Relaxed structures: ScHf2As

Superlattices of ScHf2As and ScHf2P were built with (001) interfaces. Each has n planes of As and then n of P, and n was varied. Indices refer to the conventional cell of the ordered crystal (Cmcm). Each stands free: its atoms and lattice relaxed, so the two kinds of layer share one in-plane lattice. The two pure crystals are given unstrained, in the same structure.

Sc2Hf4AsP (Amm2), 1 + 1 superlattice, relaxed in PBEsol:
{"group": "Amm2", "cell": {"a": 8.435, "b": 3.501, "c": 10.517}, "sites": [["As", "2a", 0, 0, 0.7656], ["Hf", "4c", 0.2122, 0, 0.363], ["Hf", "4c", 0.2981, 0, 0.6387], ["P", "2b", 0.5, 0, 0.2351], ["Sc", "2a", 0, 0, 0.0609], ["Sc", "2b", 0.5, 0, 0.9349]]}

Sc2Hf4AsP (Amm2), 1 + 1 superlattice, relaxed in HSE06:
{"group": "Amm2", "cell": {"a": 8.486, "b": 3.528, "c": 10.746}, "sites": [["As", "2a", 0, 0, 0.7641], ["Hf", "4c", 0.2107, 0, 0.3622], ["Hf", "4c", 0.2989, 0, 0.6396], ["P", "2b", 0.5, 0, 0.2367], ["Sc", "2a", 0, 0, 0.0626], ["Sc", "2b", 0.5, 0, 0.9331]]}

Sc2Hf4AsP (C2/m), 2 + 2 superlattice, relaxed in PBEsol:
{"group": "C2/m", "cell": {"a": 10.524, "b": 3.505, "c": 16.84, "beta": 90.1}, "sites": [["As", "4i", 0.2331, 0, 0.3725], ["Hf", "4i", 0.136, 0.5, 0.2661], ["Hf", "4i", 0.1366, 0.5, 0.4795], ["Hf", "4i", 0.139, 0.5, 0.9772], ["Hf", "4i", 0.1396, 0.5, 0.7767], ["P", "4i", 0.237, 0, 0.8776], ["Sc", "4i", 0.0615, 0, 0.6278], ["Sc", "4i", 0.0645, 0, 0.1219]]}

Sc2Hf4AsP (C2/m), 2 + 2 superlattice, relaxed in HSE06:
{"group": "C2/m", "cell": {"a": 10.749, "b": 3.529, "c": 16.97, "beta": 90.26}, "sites": [["As", "4i", 0.2339, 0, 0.3726], ["Hf", "4i", 0.1361, 0.5, 0.2669], ["Hf", "4i", 0.1374, 0.5, 0.4788], ["Hf", "4i", 0.1401, 0.5, 0.9761], ["Hf", "4i", 0.1414, 0.5, 0.7769], ["P", "4i", 0.239, 0, 0.8777], ["Sc", "4i", 0.0636, 0, 0.6276], ["Sc", "4i", 0.0661, 0, 0.1216]]}

ScHf2P (Cmcm), relaxed in PBEsol:
{"group": "Cmcm", "cell": {"a": 3.487, "b": 10.494, "c": 8.281}, "sites": [["Hf", "8f", 0, 0.3612, 0.5457], ["P", "4c", 0, 0.2364, 0.25], ["Sc", "4c", 0, 0.0651, 0.75]]}

ScHf2P (Cmcm), relaxed in HSE06:
{"group": "Cmcm", "cell": {"a": 3.508, "b": 10.73, "c": 8.343}, "sites": [["Hf", "8f", 0, 0.3603, 0.547], ["P", "4c", 0, 0.2384, 0.25], ["Sc", "4c", 0, 0.0672, 0.75]]}
